Rb8SiGeO8 (P1)

This crystal was modelled from Rb4SiO4 (P-1) by replacing 50% of the Si by Ge in an ordered pattern.

Method
r2SCAN: meta-GGA DFT (VASP), gave the structure
HSE06@PBE: hybrid DFT (GPAW), at the r2SCAN geometry
PBEsol: plane-wave DFT (VASP), relaxed for itself

Computing times, on virtual CPUs of a shared Intel Xeon server
Method | k-points | One run
r2SCAN (VASP) | 4×3×2 | not given
r2SCAN (GPAW) | 4×3×2 | 18 min on 8 CPUs
PBEsol (VASP) | 4×3×2 | not given
MS2 (GPAW) | 4×3×2 | 21 min on 8 CPUs
HSE06@PBE (GPAW) | 2×2×1 | 77 s on 6 CPUs
One run is the wall time to compute the 18-atom cell from scratch, at fixed geometry with those k-points, plus any analysis of its bands, orbitals and charges, which differs between methods.

Structure
The crystal is triclinic (P1). Its primitive cell in extended XYZ format, in Å:
18
Lattice="6.8159 -0.0024 -0.016 3.3145 0.0015 -6.0871 2.5927 8.9653 0.0263" pbc="T T T"
O 11.175 7.886 -5.738
O 9.637 5.51 -5.731
O 9.114 7.519 -3.699
O 8.03 2.949 -2.429
O 4.779 5.95 -3.564
O 3.529 1.511 -2.3
O 3.026 3.384 -0.409
O 1.609 1.148 -0.407
Ge 10.389 6.712 -4.647
Si 2.338 2.251 -1.412
Rb 6.611 8.582 -4.361
Rb 7.302 4.92 -4.422
Rb 7.374 1.241 -4.811
Rb 3.965 3.236 -4.679
Rb 8.744 5.686 -1.414
Rb 5.356 7.761 -1.288
Rb 5.398 3.961 -1.659
Rb 6.132 0.472 -1.721

Properties
Method | Band gap (eV) | Formation energy (eV/atom) | Volume per atom (Å³) | Harmonic-mean electron mass (m_e)
r2SCAN | 3.03 | −1.985 | 20.64 | 0.425
HSE06@PBE | 4.09 | n/a | n/a | n/a
PBEsol | 2.53 | −1.858 | 20.36 | 0.398

In r2SCAN the gap is indirect; the valence edge is mainly O p; the conduction edge is mainly Rb s and O s.

Stability
At 0 K, the machine-learned potential MACE-MPA-0 finds no imaginary vibration in a supercell of 72 atoms.